Relaxed structures: Sr2SiO4

In Sr2SiO4, one Sr atom in 8 (8-fold site) was replaced by Rb, Ag or Hf. All runs used one cell of 28 atoms, in which the atoms and the lattice relaxed.

Sr2SiO4 (P21/c), relaxed in r2SCAN+D3(BJ):
{"group": "P2_1/c", "cell": {"a": 5.642, "b": 7.063, "c": 10.962, "beta": 117.88}, "sites": [["O", "4e", 0.1545, 0.6772, 0.6416], ["O", "4e", 0.2403, 0.6816, 0.4284], ["O", "4e", 0.2927, 0.0048, 0.5707], ["O", "4e", 0.3453, 0.2288, 0.8227], ["Si", "4e", 0.3392, 0.7213, 0.0812], ["Sr", "4e", 0.0304, 0.0011, 0.3029], ["Sr", "4e", 0.3143, 0.1568, 0.0773]]}

Rb substituting for Sr (8-fold site) in Sr2SiO4 (P21/c), 1 in 8, spin-polarized, relaxed in r2SCAN:
28
Lattice="5.7459 -0.0098 0.0051 -0.0121 7.1503 0.0408 0.5486 0.0551 9.9091" pbc="T T T"
Sr 1.377 6.012 0.726
O 1.173 3.554 0.835
O 3.906 5.868 0.773
Si 1.497 1.956 0.891
O 0.113 1.215 1.364
O 2.738 1.787 1.944
Sr 4.549 3.603 2.026
Sr 4.304 7.152 2.956
O 0.383 5.364 3.087
O 2.986 4.822 3.644
Si 1.615 5.589 4.138
O 4.982 2.265 4.245
O 1.924 0.031 4.262
Sr 1.759 2.466 4.283
O 4.407 7.062 5.495
O 1.242 4.927 5.585
Si 4.679 1.505 5.677
Sr 4.515 4.671 5.794
O 3.331 2.194 6.271
O 5.93 1.715 6.689
Sr 1.951 7.146 6.974
Rb 1.771 3.615 7.96
O 3.576 5.692 8.157
O 6.132 6.089 8.671
Sr 4.922 1.273 9.086
Si 4.781 5.323 9.182
O 4.952 3.707 9.307
O 2.446 1.284 9.388

Rb substituting for Sr (8-fold site) in Sr2SiO4 (P21/c), 1 in 8, spin-polarized, relaxed in PBEsol:
28
Lattice="5.7248 -0.0107 0.015 -0.0133 7.1135 0.0399 0.5638 0.0538 9.8614" pbc="T T T"
Sr 1.369 5.987 0.722
O 1.159 3.554 0.835
O 3.873 5.845 0.782
Si 1.497 1.954 0.889
O 0.107 1.197 1.354
O 2.741 1.783 1.952
Sr 4.54 3.587 2.018
Sr 4.287 7.118 2.944
O 0.381 5.355 3.056
O 2.991 4.785 3.636
Si 1.613 5.563 4.122
O 4.993 2.265 4.226
O 1.939 0.045 4.259
Sr 1.764 2.457 4.264
O 4.392 7.009 5.462
O 1.224 4.894 5.57
Si 4.671 1.494 5.658
Sr 4.5 4.641 5.759
O 3.31 2.187 6.239
O 5.918 1.69 6.691
Sr 1.96 7.11 6.943
Rb 1.771 3.592 7.928
O 3.579 5.652 8.095
O 6.139 6.061 8.642
Sr 4.925 1.256 9.067
Si 4.778 5.287 9.142
O 2.471 1.271 9.336
O 4.949 3.667 9.28

Rb substituting for Sr (8-fold site) in Sr2SiO4 (P21/c), 1 in 8, spin-polarized, relaxed in r2SCAN+D3(BJ):
28
Lattice="5.7181 -0.0093 0.003 -0.0116 7.1238 0.0396 0.5425 0.0536 9.8615" pbc="T T T"
Sr 1.37 5.993 0.727
O 1.17 3.544 0.833
O 3.893 5.845 0.772
Si 1.488 1.946 0.882
O 0.107 1.207 1.359
O 2.729 1.772 1.928
Sr 4.524 3.585 2.013
Sr 4.282 7.121 2.945
O 0.373 5.333 3.074
O 2.974 4.804 3.621
Si 1.605 5.569 4.118
O 1.906 0.038 4.234
O 4.948 2.258 4.216
Sr 1.749 2.464 4.26
O 4.391 7.031 5.477
Si 4.656 1.501 5.65
O 1.241 4.91 5.566
Sr 4.492 4.647 5.774
O 3.312 2.188 6.248
O 5.91 1.725 6.652
Sr 1.941 7.124 6.935
Rb 1.763 3.606 7.925
O 3.552 5.678 8.117
O 6.105 6.063 8.621
Sr 4.894 1.262 9.034
Si 4.756 5.301 9.135
O 2.423 1.276 9.33
O 4.919 3.686 9.252

Ag substituting for Sr (8-fold site) in Sr2SiO4 (P21/c), 1 in 8, spin-polarized, relaxed in r2SCAN:
28
Lattice="5.751 -0.0938 -0.1632 -0.1169 7.1007 0.0003 0.2615 -0.0093 9.5532" pbc="T T T"
O 1.314 3.451 0.12
Sr 1.155 5.85 0.542
Si 1.445 1.905 0.65
O 3.705 5.812 0.598
O 0.03 1.415 1.324
O 2.643 1.776 1.753
Sr 4.386 3.505 1.848
Sr 4.297 -0.041 2.75
O 0.31 5.24 2.873
O 2.892 4.704 3.476
Si 1.518 5.471 3.947
O 4.815 2.248 4.023
Sr 1.673 2.356 4.064
O 1.826 7.046 4.14
O 4.662 7.001 5.283
O 1.108 4.749 5.385
Si 4.637 1.501 5.47
Sr 4.385 4.605 5.6
O 3.227 1.984 6.127
O 5.879 1.97 6.461
Sr 1.537 -0.028 6.666
Ag 1.475 3.65 7.467
O 2.89 5.276 7.732
O 5.442 5.853 7.975
Sr 4.516 1.181 8.621
Si 4.218 5.063 8.711
O 2.033 0.91 8.946
O 4.521 3.514 8.911

Ag substituting for Sr (8-fold site) in Sr2SiO4 (P21/c), 1 in 8, spin-polarized, relaxed in PBEsol:
28
Lattice="5.7434 -0.1068 -0.1694 -0.1331 7.078 0.0028 0.2494 -0.0067 9.4962" pbc="T T T"
O 1.346 3.433 0.078
Sr 1.125 5.803 0.52
Si 1.437 1.888 0.642
O 3.645 5.784 0.617
O 5.743 1.314 1.134
O 2.623 1.775 1.775
Sr 4.353 3.492 1.843
Sr 4.281 -0.041 2.717
O 0.288 5.244 2.833
O 2.869 4.654 3.477
Si 1.494 5.449 3.926
O 4.818 2.245 3.982
Sr 1.665 2.336 4.053
O 1.839 7.021 4.137
O 4.674 6.956 5.219
Si 4.635 1.481 5.426
O 1.047 4.722 5.363
Sr 4.35 4.589 5.567
O 3.219 1.951 6.095
O 0.138 2.046 6.603
Sr 1.384 7.043 6.637
Ag 1.441 3.644 7.393
O 2.856 5.247 7.656
O 5.391 5.881 7.934
Sr 4.488 1.191 8.561
Si 4.176 5.054 8.663
O 2.04 0.868 8.9
O 4.537 3.509 8.865

Ag substituting for Sr (8-fold site) in Sr2SiO4 (P21/c), 1 in 8, spin-polarized, relaxed in r2SCAN+D3(BJ):
28
Lattice="5.7083 -0.0863 -0.1518 -0.1074 7.0685 -0.0043 0.2777 -0.0149 9.5259" pbc="T T T"
O 1.282 3.455 0.153
Si 1.441 1.905 0.65
Sr 1.158 5.849 0.551
O 3.707 5.791 0.597
O 0.04 1.386 1.327
O 2.646 1.758 1.739
Sr 4.379 3.485 1.835
Sr 4.276 -0.044 2.76
O 0.315 5.206 2.867
O 2.897 4.694 3.454
Si 1.524 5.451 3.931
O 4.789 2.237 4.017
Sr 1.67 2.361 4.044
O 1.816 7.028 4.114
O 4.618 6.969 5.298
O 1.13 4.73 5.37
Si 4.602 1.503 5.468
Sr 4.367 4.576 5.59
O 3.194 2.005 6.11
O 5.842 1.973 6.455
Sr 1.548 -0.025 6.639
Ag 1.484 3.629 7.461
O 2.887 5.258 7.72
O 5.446 5.799 7.947
Sr 4.512 1.145 8.609
Si 4.216 5.025 8.686
O 2.033 0.923 8.903
O 4.485 3.471 8.88

Hf substituting for Sr (8-fold site) in Sr2SiO4 (P21/c), 1 in 8, spin-polarized, relaxed in r2SCAN:
28
Lattice="5.5984 -0.0181 0.0248 -0.0226 7.0906 -0.0515 0.5682 -0.071 9.646" pbc="T T T"
O 1.474 3.46 0.228
O 3.865 5.723 0.616
Si 1.567 1.897 0.681
Sr 1.356 5.836 0.682
O 0.149 1.35 1.324
O 2.719 1.748 1.839
Sr 4.403 3.519 1.901
Sr 4.225 0.018 2.929
O 0.278 5.158 3.095
O 2.91 4.858 3.363
Si 1.572 5.508 4.023
Sr 1.665 2.412 4.093
O 1.758 0.015 4.237
O 4.634 2.246 4.169
O 1.411 4.754 5.485
Sr 4.415 4.697 5.583
O 4.307 0.047 5.725
Si 4.486 1.655 5.692
O 3.146 2.386 6.321
O 5.878 2.032 6.47
Sr 1.948 0.011 6.815
Hf 1.434 3.606 7.615
O 3.275 5.089 7.882
O 5.968 5.712 8.203
Si 4.63 4.931 8.795
Sr 4.943 1.01 8.879
O 5.114 3.4 8.982
O 2.532 0.764 9.146

Hf substituting for Sr (8-fold site) in Sr2SiO4 (P21/c), 1 in 8, spin-polarized, relaxed in PBEsol:
28
Lattice="5.5765 -0.0204 0.034 -0.0256 7.0644 -0.0571 0.5822 -0.0791 9.5725" pbc="T T T"
O 1.503 3.452 0.177
O 3.845 5.695 0.609
Si 1.563 1.887 0.664
Sr 1.352 5.802 0.668
O 0.136 1.349 1.312
O 2.708 1.751 1.843
Sr 4.379 3.506 1.89
Sr 4.199 0.026 2.915
O 0.25 5.158 3.065
O 2.894 4.829 3.328
Si 1.558 5.489 3.995
O 4.635 2.253 4.146
Sr 1.658 2.402 4.072
O 1.765 0.027 4.223
O 1.392 4.72 5.463
Sr 4.391 4.691 5.518
O 4.289 0.043 5.702
Si 4.474 1.659 5.675
O 3.121 2.397 6.293
O 5.879 2.01 6.465
Sr 1.96 0.009 6.769
Hf 1.443 3.603 7.546
O 3.26 5.042 7.796
O 5.987 5.663 8.137
Si 4.628 4.876 8.712
Sr 4.952 0.968 8.827
O 5.138 3.346 8.924
O 2.559 0.724 9.071

Hf substituting for Sr (8-fold site) in Sr2SiO4 (P21/c), 1 in 8, spin-polarized, relaxed in r2SCAN+D3(BJ):
28
Lattice="5.5706 -0.0158 0.0219 -0.0196 7.0654 -0.0513 0.5606 -0.0706 9.5989" pbc="T T T"
O 1.473 3.457 0.242
O 3.853 5.714 0.613
Si 1.561 1.891 0.676
Sr 1.346 5.826 0.688
O 0.151 1.34 1.325
O 2.715 1.729 1.827
Sr 4.382 3.505 1.882
Sr 4.207 0.017 2.918
O 0.267 5.129 3.084
O 2.894 4.844 3.333
Si 1.563 5.489 4.002
O 4.604 2.25 4.147
Sr 1.656 2.41 4.066
O 1.736 0.021 4.21
O 1.414 4.736 5.464
Sr 4.39 4.677 5.549
O 4.286 0.043 5.69
Si 4.462 1.65 5.666
O 3.127 2.377 6.302
O 5.855 2.022 6.44
Sr 1.933 0.012 6.776
Hf 1.428 3.598 7.578
O 3.248 5.076 7.839
O 5.938 5.694 8.154
Si 4.603 4.916 8.748
Sr 4.917 1.001 8.832
O 5.082 3.386 8.937
O 2.51 0.765 9.088
